Relaxed structures: Sc3InN4

One point defect at a time was put into Sc3InN4: N vacancy (next to 6 Sc); Sc vacancy; In-on-Sc antisite. The perfect cell has 32 atoms. Its lattice was held, and the atoms relaxed.

A neutral N vacancy (next to 6 Sc) in Sc3InN4 (Pm-3m), 32-atom cell, spin-polarized, relaxed in r2SCAN (VASP):
{"group": "Im-3m", "cell": {"a": 9.107}, "sites": [["In", "8c", 0.25, 0.25, 0.25], ["N", "6b", 0, 0, 0.5], ["N", "24h", 0, 0.2489, 0.2489], ["Sc", "12d", 0, 0.25, 0.5], ["Sc", "12e", 0, 0, 0.2589]]}

A neutral N vacancy (next to 6 Sc) in Sc3InN4 (Pm-3m), 32-atom cell, spin-polarized, relaxed in PBE (VASP):
{"group": "Im-3m", "cell": {"a": 9.143}, "sites": [["In", "8c", 0.25, 0.25, 0.25], ["N", "6b", 0, 0, 0.5], ["N", "24h", 0, 0.2488, 0.2488], ["Sc", "12d", 0, 0.25, 0.5], ["Sc", "12e", 0, 0, 0.2592]]}

A neutral Sc vacancy in Sc3InN4 (Pm-3m), 32-atom cell, spin-polarized, relaxed in r2SCAN (VASP):
{"group": "I4/mmm", "cell": {"a": 9.107, "c": 9.107}, "sites": [["In", "8h", 0.2462, 0.2462, 0.5], ["N", "4d", 0, 0.5, 0.25], ["N", "4e", 0, 0, 0.2356], ["N", "8f", 0.25, 0.25, 0.25], ["N", "8i", 0, 0.2506, 0], ["N", "8j", 0, 0.2653, 0.5], ["Sc", "2a", 0, 0, 0], ["Sc", "4c", 0, 0.5, 0], ["Sc", "16n", 0, 0.2463, 0.2532]]}

A neutral Sc vacancy in Sc3InN4 (Pm-3m), 32-atom cell, spin-polarized, relaxed in PBE (VASP) (doubtful):
{"group": "I4/mmm", "cell": {"a": 9.143, "c": 9.143}, "sites": [["In", "8h", 0.2461, 0.2461, 0.5], ["N", "4d", 0, 0.5, 0.25], ["N", "4e", 0, 0, 0.2352], ["N", "8f", 0.25, 0.25, 0.25], ["N", "8i", 0, 0.2504, 0], ["N", "8j", 0, 0.2658, 0.5], ["Sc", "2a", 0, 0, 0], ["Sc", "4c", 0, 0.5, 0], ["Sc", "16n", 0, 0.2462, 0.2542]]}

A neutral In-on-Sc antisite in Sc3InN4 (Pm-3m), 32-atom cell, relaxed in r2SCAN (VASP):
{"group": "I4/mmm", "cell": {"a": 9.107, "c": 9.107}, "sites": [["In", "2b", 0, 0, 0.5], ["In", "8h", 0.2488, 0.2488, 0], ["N", "4d", 0, 0.5, 0.25], ["N", "4e", 0, 0, 0.2419], ["N", "8f", 0.25, 0.25, 0.25], ["N", "8i", 0, 0.2511, 0], ["N", "8j", 0, 0.2537, 0.5], ["Sc", "2a", 0, 0, 0], ["Sc", "4c", 0, 0.5, 0], ["Sc", "16n", 0, 0.2501, 0.2495]]}

A neutral In-on-Sc antisite in Sc3InN4 (Pm-3m), 32-atom cell, relaxed in PBE (VASP):
{"group": "I4/mmm", "cell": {"a": 9.143, "c": 9.143}, "sites": [["In", "2b", 0, 0, 0.5], ["In", "8h", 0.2488, 0.2488, 0], ["N", "4d", 0, 0.5, 0.25], ["N", "4e", 0, 0, 0.2407], ["N", "8f", 0.25, 0.25, 0.25], ["N", "8i", 0, 0.2513, 0], ["N", "8j", 0, 0.2545, 0.5], ["Sc", "2a", 0, 0, 0], ["Sc", "4c", 0, 0.5, 0], ["Sc", "16n", 0, 0.2502, 0.2492]]}
